Monoclinic TaTiSi3C5 from first principles

TaTiSi3C5 was modelled from Ti2Si3C5 (Cm; itself made from SiC by substitution) by replacing 50% of the Ti by Ta in an ordered pattern.

We optimised the atoms and lattice with plane-wave r2SCAN in VASP, keeping the symmetry. For comparison we relaxed it with PBEsol (VASP) and the machine-learned potential PET-OMat-S.

Computing times, on virtual CPUs of a shared AMD EPYC server
Method | k-points | One run
r2SCAN (VASP) | 10×10×10 | not given
r2SCAN (GPAW) | 10×10×10 | 26 min on 8 CPUs
PBEsol (VASP) | 10×10×10 | not given
r2SCAN+rVV10 (VASP) | 10×10×10 | not given
TASK (VASP) | 10×10×10 | not given
PET-OMat-S | n/a | under 1 s on 1 CPU
One run is the wall time to compute the 10-atom cell from scratch, at fixed geometry with those k-points, plus any analysis of its bands, orbitals and charges, which differs between methods.

The formation energy's elemental references include diamond-cubic C. The density of states is a broadened average over interpolated bands, and can be 20% or more from the value at the Fermi level itself.

The crystal is monoclinic (Cm). Its primitive cell in JSON:
{"lattice_angstrom": [[0.0, -3.1825, 0.0], [-5.245, 1.5912, 0.0368], [-1.3813, 1.5912, -6.962]], "species": ["C", "C", "C", "C", "C", "Si", "Si", "Si", "Ta", "Ti"], "fractional": [[0.9997, 0.0171, 0.9823], [0.5924, 0.7651, 0.4197], [0.2052, 0.6067, 0.8036], [0.7851, 0.3919, 0.1783], [0.412, 0.2045, 0.6195], [0.4022, 0.951, 0.8534], [0.6065, 0.5502, 0.6628], [0.1961, 0.3529, 0.0394], [0.7974, 0.1503, 0.4445], [0.0034, 0.7603, 0.2465]]}

At 0 K, PET-OMat-S finds no imaginary vibration in a supercell of 80 atoms. Its r2SCAN energy of mixing from Ti2Si3C5 and Ta2Si3C5 in the Cm structure is −12 meV/atom.

Method | Formation energy (eV/atom) | Volume per atom (Å³) | Bulk modulus (GPa) | Density of states within 0.4 eV of E_F (states/eV per atom)
r2SCAN | −0.156 | 11.64 | n/a | 0.19
PBEsol | −0.032 | 11.55 | n/a | 0.23
PET-OMat-S | −0.057 | 11.79 | 187 | n/a

It has no band gap in r2SCAN, and the states at the Fermi level are mainly Ti d and Ta d.